Relaxed structures: ScGaAl2N4

One point defect at a time was put into ScGaAl2N4: Ga-on-Sc antisite; Sc interstitial. The perfect cell has 32 atoms. Its lattice was held, and the atoms relaxed.

A neutral Ga-on-Sc antisite in ScGaAl2N4 (Cm), 32-atom cell, relaxed in PBEsol (VASP):
32
Lattice="0 -6.4409 0 2.6395 -3.2205 -4.9204 9.0996 3.2205 4.8809" pbc="T T T"
N 2.707 -8.051 -3.844
N 2.707 -4.831 -3.844
Al 1.778 -6.441 -3.253
Al 1.789 -3.22 -3.241
Ga 4.473 -8.044 -2.898
Ga 4.473 -4.838 -2.898
N 4.638 -6.441 -1.824
N 4.574 -3.22 -1.768
N 1.35 -6.441 -1.377
N 7.195 -4.825 -1.41
N 7.195 -1.616 -1.41
N 1.411 -3.22 -1.347
Al 6.284 -6.441 -0.881
Al 6.268 -3.22 -0.859
Sc 3.182 -6.441 -0.396
Sc 9.043 -4.832 -0.411
Ga 3.144 -3.22 -0.41
Sc 9.043 -1.609 -0.411
N 3.302 -4.758 0.754
N 9.193 -3.22 0.789
N 3.302 -1.683 0.754
N 9.193 0 0.805
N 5.904 0 1.05
N 5.958 -3.22 1.074
Al 4.983 -4.808 1.63
Al 4.983 -1.633 1.63
Ga 7.719 -3.22 2.021
Ga 7.688 0 2.005
N 7.893 -1.601 3.093
N 7.893 1.601 3.093
Al 9.549 -1.606 4.038
Al 9.549 1.606 4.038

A neutral Sc interstitial in ScGaAl2N4 (Cm), 32-atom cell, relaxed in PBEsol (VASP):
33
Lattice="0 -6.4409 0 2.6395 -3.2205 -4.9204 9.0996 3.2205 4.8809" pbc="T T T"
N 2.517 -8.186 -3.968
Ga 3.887 -5.708 -3.766
Sc 4.49 -8.104 -2.903
Ga 5.188 -4.892 -2.084
N 1.337 -6.512 -1.457
N 1.315 -3.291 -1.505
N 4.809 -3.153 -1.546
N 4.904 -6.692 -1.449
N 7.132 -4.884 -1.355
N 7.406 -1.689 -1.337
Al 6.447 -3.142 -0.674
Al 6.526 -6.637 -0.622
Sc 9.041 -4.908 -0.466
Sc 3.213 -6.517 -0.407
Sc 3.187 -3.309 -0.381
Sc 9.261 -1.699 -0.383
N 11.337 -1.656 0.648
N 9.036 -3.344 0.742
N 9.017 -0.049 0.718
N 3.44 -4.93 0.786
N 3.251 -1.63 0.932
N 5.913 -3.246 1.152
N 5.955 -0.093 1.191
Al 10.698 -3.374 1.549
Al 10.729 -0.073 1.506
Al 5.062 -4.905 1.707
Al 4.998 -1.657 1.653
Ga 7.648 -3.256 2.004
Ga 7.681 -0.096 2.032
N 7.844 1.554 2.919
N 7.889 -1.687 3.059
Al 9.459 1.567 3.768
Al 9.514 -1.686 3.974
